Relaxed structures: InAl3BAs5

In InAl3BAs5, one In atom in 4 was replaced by Ga or Pb. All runs used one cell of 40 atoms, in which the atoms and the lattice relaxed.

InAl3BAs5 (R3m), relaxed in r2SCAN+rVV10:
{"group": "R3m", "cell": {"a": 3.949, "c": 48.878}, "sites": [["Al", "3a", 0, 0, 0.5956], ["Al", "3a", 0, 0, 0.8058], ["Al", "3a", 0, 0, 0.9963], ["As", "3a", 0, 0, 0.0458], ["As", "3a", 0, 0, 0.2449], ["As", "3a", 0, 0, 0.4554], ["As", "3a", 0, 0, 0.6456], ["As", "3a", 0, 0, 0.8561], ["B", "3a", 0, 0, 0.2024], ["In", "3a", 0, 0, 0.4021]]}

InAl3BAs5 (R3m), relaxed in HSE06:
{"group": "R3m", "cell": {"a": 3.956, "c": 49.042}, "sites": [["Al", "3a", 0, 0, 0.0036], ["Al", "3a", 0, 0, 0.1942], ["Al", "3a", 0, 0, 0.4043], ["As", "3a", 0, 0, 0.1439], ["As", "3a", 0, 0, 0.3544], ["As", "3a", 0, 0, 0.5447], ["As", "3a", 0, 0, 0.7552], ["As", "3a", 0, 0, 0.9541], ["B", "3a", 0, 0, 0.7974], ["In", "3a", 0, 0, 0.5981]]}

InAl3BAs5 (R3m), relaxed in HSE12s:
{"group": "R3m", "cell": {"a": 3.951, "c": 48.974}, "sites": [["Al", "3a", 0, 0, 0.5956], ["Al", "3a", 0, 0, 0.8058], ["Al", "3a", 0, 0, 0.9964], ["As", "3a", 0, 0, 0.046], ["As", "3a", 0, 0, 0.2448], ["As", "3a", 0, 0, 0.4553], ["As", "3a", 0, 0, 0.6457], ["As", "3a", 0, 0, 0.8561], ["B", "3a", 0, 0, 0.2026], ["In", "3a", 0, 0, 0.4019]]}

Ga substituting for In in InAl3BAs5 (R3m), 1 in 4, relaxed in r2SCAN:
{"group": "R3m", "cell": {"a": 7.896, "c": 48.717}, "sites": [["Al", "3a", 0, 0, 0.0967], ["Al", "3a", 0, 0, 0.3057], ["Al", "3a", 0, 0, 0.4961], ["Al", "9b", 0.0025, 0.5013, 0.4973], ["Al", "9b", 0.167, 0.3341, 0.4289], ["Al", "9b", 0.1693, 0.3385, 0.6381], ["As", "3a", 0, 0, 0.1472], ["As", "3a", 0, 0, 0.3561], ["As", "3a", 0, 0, 0.5457], ["As", "3a", 0, 0, 0.7443], ["As", "3a", 0, 0, 0.9515], ["As", "9b", 0.0012, 0.5006, 0.7451], ["As", "9b", 0.0134, 0.5067, 0.5473], ["As", "9b", 0.1668, 0.3336, 0.2889], ["As", "9b", 0.1672, 0.3343, 0.4791], ["As", "9b", 0.1686, 0.3372, 0.6888], ["B", "3a", 0, 0, 0.7018], ["B", "9b", 0.0027, 0.5014, 0.7025], ["Ga", "3a", 0, 0, 0.9005], ["In", "9b", 0.1668, 0.3336, 0.2354]]}

Ga substituting for In in InAl3BAs5 (R3m), 1 in 4, relaxed in PBEsol:
{"group": "R3m", "cell": {"a": 7.87, "c": 48.699}, "sites": [["Al", "3a", 0, 0, 0.0965], ["Al", "3a", 0, 0, 0.3061], ["Al", "3a", 0, 0, 0.496], ["Al", "9b", 0.0025, 0.5013, 0.4972], ["Al", "9b", 0.1671, 0.3342, 0.4286], ["Al", "9b", 0.1695, 0.3391, 0.6386], ["As", "3a", 0, 0, 0.1471], ["As", "3a", 0, 0, 0.3565], ["As", "3a", 0, 0, 0.5457], ["As", "3a", 0, 0, 0.7439], ["As", "3a", 0, 0, 0.9516], ["As", "9b", 0.0013, 0.5007, 0.7448], ["As", "9b", 0.0133, 0.5067, 0.5473], ["As", "9b", 0.1669, 0.3337, 0.289], ["As", "9b", 0.1673, 0.3345, 0.4789], ["As", "9b", 0.1685, 0.337, 0.6892], ["B", "3a", 0, 0, 0.7013], ["B", "9b", 0.0025, 0.5012, 0.7022], ["Ga", "3a", 0, 0, 0.9009], ["In", "9b", 0.1667, 0.3333, 0.2358]]}

Ga substituting for In in InAl3BAs5 (R3m), 1 in 4, relaxed in r2SCAN+rVV10:
{"group": "R3m", "cell": {"a": 7.871, "c": 48.613}, "sites": [["Al", "3a", 0, 0, 0.0967], ["Al", "3a", 0, 0, 0.3058], ["Al", "3a", 0, 0, 0.4961], ["Al", "9b", 0.0025, 0.5013, 0.4973], ["Al", "9b", 0.1671, 0.3341, 0.4289], ["Al", "9b", 0.1694, 0.3388, 0.6382], ["As", "3a", 0, 0, 0.1472], ["As", "3a", 0, 0, 0.3562], ["As", "3a", 0, 0, 0.5457], ["As", "3a", 0, 0, 0.7442], ["As", "3a", 0, 0, 0.9514], ["As", "9b", 0.0013, 0.5006, 0.7451], ["As", "9b", 0.0133, 0.5067, 0.5473], ["As", "9b", 0.1668, 0.3336, 0.2889], ["As", "9b", 0.1672, 0.3344, 0.4791], ["As", "9b", 0.1686, 0.3372, 0.6888], ["B", "3a", 0, 0, 0.7016], ["B", "9b", 0.0026, 0.5013, 0.7025], ["Ga", "3a", 0, 0, 0.9005], ["In", "9b", 0.1668, 0.3336, 0.2355]]}

Ga substituting for In in InAl3BAs5 (R3m), 1 in 4, relaxed in HSE06:
{"group": "R3m", "cell": {"a": 7.884, "c": 48.796}, "sites": [["Al", "3a", 0, 0, 0.5966], ["Al", "3a", 0, 0, 0.8058], ["Al", "3a", 0, 0, 0.9962], ["Al", "9b", 0.0025, 0.5012, 0.9973], ["Al", "9b", 0.167, 0.334, 0.9289], ["Al", "9b", 0.1692, 0.3384, 0.1383], ["As", "3a", 0, 0, 0.0458], ["As", "3a", 0, 0, 0.2442], ["As", "3a", 0, 0, 0.4516], ["As", "3a", 0, 0, 0.6471], ["As", "3a", 0, 0, 0.8563], ["As", "9b", 0.0012, 0.5006, 0.2449], ["As", "9b", 0.0129, 0.5064, 0.0473], ["As", "9b", 0.1668, 0.3336, 0.7888], ["As", "9b", 0.1672, 0.3343, 0.979], ["As", "9b", 0.1684, 0.3368, 0.189], ["B", "3a", 0, 0, 0.2017], ["B", "9b", 0.0023, 0.5012, 0.2025], ["Ga", "3a", 0, 0, 0.4006], ["In", "9b", 0.1668, 0.3335, 0.7354]]}

Ga substituting for In in InAl3BAs5 (R3m), 1 in 4, relaxed in HSE12s:
{"group": "R3m", "cell": {"a": 7.877, "c": 48.729}, "sites": [["Al", "3a", 0, 0, 0.0966], ["Al", "3a", 0, 0, 0.3058], ["Al", "3a", 0, 0, 0.4962], ["Al", "9b", 0.0024, 0.5012, 0.4973], ["Al", "9b", 0.167, 0.334, 0.4289], ["Al", "9b", 0.1691, 0.3382, 0.6383], ["As", "3a", 0, 0, 0.1471], ["As", "3a", 0, 0, 0.3562], ["As", "3a", 0, 0, 0.5458], ["As", "3a", 0, 0, 0.7442], ["As", "3a", 0, 0, 0.9517], ["As", "9b", 0.0012, 0.5006, 0.7449], ["As", "9b", 0.0129, 0.5065, 0.5473], ["As", "9b", 0.1668, 0.3336, 0.2888], ["As", "9b", 0.1672, 0.3343, 0.4791], ["As", "9b", 0.1684, 0.3367, 0.6889], ["B", "3a", 0, 0, 0.7017], ["B", "9b", 0.0024, 0.5012, 0.7025], ["Ga", "3a", 0, 0, 0.9006], ["In", "9b", 0.1667, 0.3335, 0.2354]]}

Pb substituting for In in InAl3BAs5 (R3m), 1 in 4, spin-polarized, relaxed in r2SCAN:
{"group": "R3m", "cell": {"a": 7.934, "c": 49.306}, "sites": [["Al", "3a", 0, 0, 0.0038], ["Al", "3a", 0, 0, 0.1939], ["Al", "3a", 0, 0, 0.4056], ["Al", "9b", 0.0018, 0.5009, 0.0049], ["Al", "9b", 0.1671, 0.3342, 0.7379], ["Al", "9b", 0.169, 0.338, 0.5264], ["As", "3a", 0, 0, 0.1439], ["As", "3a", 0, 0, 0.3558], ["As", "3a", 0, 0, 0.5401], ["As", "3a", 0, 0, 0.7545], ["As", "3a", 0, 0, 0.9542], ["As", "9b", 0.0011, 0.5005, 0.7554], ["As", "9b", 0.0113, 0.5057, 0.9555], ["As", "9b", 0.1667, 0.3335, 0.8779], ["As", "9b", 0.1672, 0.3345, 0.6879], ["As", "9b", 0.1683, 0.3366, 0.4766], ["B", "3a", 0, 0, 0.7967], ["B", "9b", 0.002, 0.501, 0.7977], ["In", "9b", 0.0018, 0.5009, 0.5978], ["Pb", "3a", 0, 0, 0.5975]]}

Pb substituting for In in InAl3BAs5 (R3m), 1 in 4, spin-polarized, relaxed in PBEsol:
{"group": "R3m", "cell": {"a": 7.907, "c": 49.254}, "sites": [["Al", "3a", 0, 0, 0.5037], ["Al", "3a", 0, 0, 0.6937], ["Al", "3a", 0, 0, 0.9057], ["Al", "9b", 0.002, 0.501, 0.5048], ["Al", "9b", 0.1671, 0.3342, 0.2379], ["Al", "9b", 0.1687, 0.3373, 0.0263], ["As", "3a", 0, 0, 0.0409], ["As", "3a", 0, 0, 0.2549], ["As", "3a", 0, 0, 0.4541], ["As", "3a", 0, 0, 0.6437], ["As", "3a", 0, 0, 0.856], ["As", "9b", 0.0011, 0.5006, 0.2558], ["As", "9b", 0.0135, 0.5068, 0.4553], ["As", "9b", 0.1667, 0.3334, 0.3778], ["As", "9b", 0.1672, 0.3344, 0.188], ["As", "9b", 0.1679, 0.3358, 0.9764], ["B", "3a", 0, 0, 0.297], ["B", "9b", 0.0014, 0.5007, 0.2979], ["In", "9b", 0.0027, 0.5014, 0.0974], ["Pb", "3a", 0, 0, 0.0978]]}

Pb substituting for In in InAl3BAs5 (R3m), 1 in 4, spin-polarized, relaxed in r2SCAN+rVV10:
{"group": "R3m", "cell": {"a": 7.908, "c": 49.195}, "sites": [["Al", "3a", 0, 0, 0.0945], ["Al", "3a", 0, 0, 0.3061], ["Al", "3a", 0, 0, 0.4963], ["Al", "9b", 0.0009, 0.5005, 0.0955], ["Al", "9b", 0.0048, 0.5024, 0.3069], ["Al", "9b", 0.1675, 0.335, 0.8285], ["As", "3a", 0, 0, 0.1442], ["As", "3a", 0, 0, 0.3561], ["As", "3a", 0, 0, 0.5458], ["As", "3a", 0, 0, 0.7455], ["As", "3a", 0, 0, 0.9598], ["As", "9b", 0.0002, 0.5001, 0.9554], ["As", "9b", 0.0012, 0.5006, 0.1454], ["As", "9b", 0.0032, 0.5016, 0.3567], ["As", "9b", 0.1672, 0.3344, 0.0778], ["As", "9b", 0.1723, 0.3446, 0.8779], ["B", "3a", 0, 0, 0.7032], ["B", "9b", 0.1676, 0.3352, 0.0356], ["In", "9b", 0.1676, 0.3352, 0.2357], ["Pb", "3a", 0, 0, 0.9026]]}
